Y5Mn3Sb8 (R-3m)

This crystal was modelled from Y5Sc3Sb8 (R-3m) by replacing Sc by Mn.

How was it computed?
We optimised the atoms and lattice with plane-wave r2SCAN in VASP, keeping the symmetry. For comparison we relaxed it with PBEsol (VASP) and the machine-learned potential MACE-MPA-0.

Computing times, on virtual CPUs of a shared Intel Xeon server
Method | k-points | One run
r2SCAN (VASP) | 5×5×5 | not given
PBEsol (VASP) | 5×5×5 | not given
HSE06 (VASP) | 3×3×3 | not given
MACE-MPA-0 | n/a | under 1 s on 1 CPU
PBEsol+DMFT (w2dynamics) | 4×4×4 | 15 min on 8 CPUs
One run is the wall time to compute the 16-atom cell from scratch, at fixed geometry with those k-points, plus any analysis of its bands, orbitals and charges, which differs between methods. DMFT's k-points and times are for primitive cells, which can have fewer atoms, and one run covers its bands and all the iterations of its loop.

r2SCAN tends to overstate a metal's moments. The formation energy's elemental references include antiferromagnetic fcc Mn. The spins were started parallel, and another order may lie lower.

Where are the atoms?
The crystal is trigonal (R-3m). Its primitive cell in fractional coordinates:
a, b, c = 8.492, 8.492, 8.492 Å; α, β, γ = 60.79°, 60.79°, 60.79°
Mn 0.5 0.5 0
Mn 0 0.5 0.5
Mn 0.5 0 0.5
Y 0 0 0
Y 0.5 0.5 0.5
Y 0 0 0.5
Y 0.5 0 0
Y 0 0.5 0
Sb 0.2594 0.2594 0.2594
Sb 0.7406 0.7406 0.7406
Sb 0.75 0.2665 0.75
Sb 0.25 0.7335 0.25
Sb 0.75 0.75 0.2665
Sb 0.25 0.25 0.7335
Sb 0.2665 0.75 0.75
Sb 0.7335 0.25 0.25

What is known of its stability?
At 0 K, MACE-MPA-0 finds no imaginary vibration at the zone centre.

What does the calculation predict?
Property | Method and value
Formation energy (eV/atom) | r2SCAN gives −0.796, PBEsol gives −0.524, MACE-MPA-0 gives −0.573
Spin moment per atom (μB) | r2SCAN gives 0.78, PBEsol gives 0.69
Volume per atom (Å³) | r2SCAN gives 27.55, PBEsol gives 25.62, MACE-MPA-0 gives 27.44
Bulk modulus (GPa) | MACE-MPA-0 gives 45

It has no band gap in r2SCAN, and the states at the Fermi level are mainly Sb p, Y d and Mn d. Dynamical mean-field theory (PBEsol+DMFT in w2dynamics; U = 6 eV and J = 0.76 eV on Mn d; a static U of 2 eV on Sb p) describes the paramagnet at 600 K. Such results depend on U and J, and some true Mott insulators stay metals. The paramagnet is a bad metal, in which d electrons of Mn scatter too strongly to form quasiparticles, so it has no mass enhancement. It has unscreened d moments of up to 4.0 μB.